Computed properties of In3GaP3Sb (Cm)

The starting structure is that of InP (F-43m), with 1/4 of the In replaced by Ga and 1/4 of the P replaced by Sb in one ordered arrangement.

Structure relaxed by r2SCAN in the program VASP. Also run on that structure: the hybrid HSE06 (VASP). Relaxed separately: PBEsol (VASP).

Computing times, on virtual CPUs of a shared Intel Xeon server
Method | k-points | One run
r2SCAN (VASP) | 6×6×4 | 5.2 min on 2 CPUs
PBEsol (VASP) | 6×6×4 | 3.6 min on 1 CPU
LAK (VASP) | 6×6×4 | 7.7 min on 2 CPUs
TM (VASP) | 6×6×4 | 52 min on 2 CPUs
HSE06 (VASP) | 4×4×2 | 4.8 min on 16 CPUs
One run is the wall time to compute the 8-atom cell from scratch, at fixed geometry with those k-points, plus any analysis of its bands, orbitals and charges, which differs between methods.

Spin-orbit coupling is left out of the properties listed below, though the crystal holds Sb. The formation energy's elemental references include orthorhombic P. The hardness isn't simulated, but is estimated as 0.151 times the shear modulus, by Teter's empirical rule. In tests on known covalent crystals, that was typically within 20% of the measured hardness, and at times 50% off. It leaves out the hardening of real samples by alloying, dopants and other defects.

Band gap (eV): r2SCAN gives 0.00, HSE06 gives 0.27, PBEsol gives 0.00
Formation energy (eV/atom): r2SCAN gives −0.288, PBEsol gives −0.143
Volume per atom (Å³): r2SCAN gives 26.39, PBEsol gives 26.03
Bulk modulus (GPa): PBEsol gives 61
Vickers hardness estimate (GPa): PBEsol gives 4.5
Shear modulus (GPa): PBEsol gives 30

It has no band gap in r2SCAN. The tight-binding model GFN1-xTB has no result, as it failed a test of convergence.

At 0 K, PBEsol finds no imaginary vibration at the zone centre.

The crystal is monoclinic, Cm (No. 8), with a = 13.932 Å, b = 4.201 Å, c = 7.321 Å, β = 99.8°. Its sites are P 2a (0.8229, 0, 0.939), 2a (0.0638, 0, 0.712), 2a (0.5528, 0, 0.164); Ga 2a (0.9968, 0, 0.999); In 2a (0.5140, 0, 0.506), 2a (1/4, 0, 0.774), 2a (0.7387, 0, 0.218); Sb 2a (0.3111, 0, 0.437).